Relaxed structures: Al3GaO6

The Ga and Al atoms of Al3GaO6 were arranged in different patterns on the sites that they share. All patterns used one cell of 20 atoms with 8 of these sites, and the atoms and the lattice relaxed.

Al3GaO6 (R-3), R-3 order with 29% unlike pairs, relaxed in PBEsol (VASP):
{"group": "R-3", "cell": {"a": 4.83, "c": 26.29}, "sites": [["Al", "6c", 0, 0, 0.0758], ["Al", "6c", 0, 0, 0.1763], ["Al", "6c", 0, 0, 0.4264], ["Ga", "6c", 0, 0, 0.3207], ["O", "18f", 0.0004, 0.3061, 0.8744], ["O", "18f", 0.0109, 0.7015, 0.623]]}
